Relaxed structures: MgFeF4

Films of MgFeF4 with (010) faces were cut to different thicknesses. Each has the bulk's composition, and bare surfaces. Indices refer to the conventional cell of the ordered crystal (Cmmm). On the tetragonal axes of the simpler crystal in which Mg and Fe aren't told apart, (010) is of the type {110}. The in-plane lattice was held at the bulk's, and all atoms relaxed.

The (010) surface of MgFeF4 (Cmmm), 3.4 Å film, spin-polarized, relaxed in PBEsol (GPAW):
6
Lattice="3.026 0 0 0 6.6931 0 0 0 15.8727" pbc="T T F"
F 1.513 3.347 6.619
Mg 1.513 0 7.936
F 0 1.19 7.936
Fe 0 3.347 7.936
F 0 5.503 7.936
F 1.513 3.347 9.254

The (010) surface of MgFeF4 (Cmmm), 6.8 Å film, spin-polarized, relaxed in PBEsol (GPAW):
12
Lattice="3.026 0 0 0 6.6931 0 0 0 19.293" pbc="T T F"
F 1.513 3.347 6.364
Fe 0 3.347 7.645
F 0 1.233 7.893
F 0 5.461 7.893
Mg 1.513 0 8.21
F 1.513 3.347 9.166
F 1.513 0 10.127
Mg 1.513 3.347 11.083
F 0 2.114 11.4
F 0 4.579 11.4
Fe 0 0 11.648
F 1.513 0 12.929

The (010) surface of MgFeF4 (Cmmm), 10.3 Å film, spin-polarized, relaxed in PBEsol (GPAW):
18
Lattice="3.026 0 0 0 6.6931 0 0 0 22.7132" pbc="T T F"
F 1.513 3.347 6.546
F 0 1.232 7.751
Fe 0 3.347 7.838
F 0 5.461 7.751
Mg 1.513 0 7.997
F 1.513 3.347 9.331
F 1.513 0 9.906
Fe 0 0 11.357
F 0 2.05 11.357
Mg 1.513 3.347 11.357
F 0 4.643 11.357
F 1.513 0 12.807
F 1.513 3.347 13.382
Mg 1.513 0 14.716
Fe 0 3.347 14.875
F 0 1.232 14.962
F 0 5.461 14.962
F 1.513 3.347 16.167

The (010) surface of MgFeF4 (Cmmm), 13.7 Å film, spin-polarized, relaxed in PBEsol (GPAW):
24
Lattice="3.026 0 0 0 6.6931 0 0 0 26.1335" pbc="T T F"
F 1.513 3.347 6.468
F 0 1.233 7.806
Fe 0 3.347 7.755
F 0 5.46 7.806
Mg 1.513 0 8.093
F 1.513 3.347 9.24
F 1.513 0 10
Mg 1.513 3.347 11.236
F 0 2.045 11.28
F 0 4.648 11.28
Fe 0 0 11.474
F 1.513 0 12.9
F 1.513 3.347 13.233
Fe 0 3.347 14.659
Mg 1.513 0 14.898
F 0 1.301 14.854
F 0 5.392 14.854
F 1.513 3.347 16.134
F 1.513 0 16.894
Mg 1.513 3.347 18.04
F 0 2.114 18.327
F 0 4.579 18.327
Fe 0 0 18.378
F 1.513 0 19.666
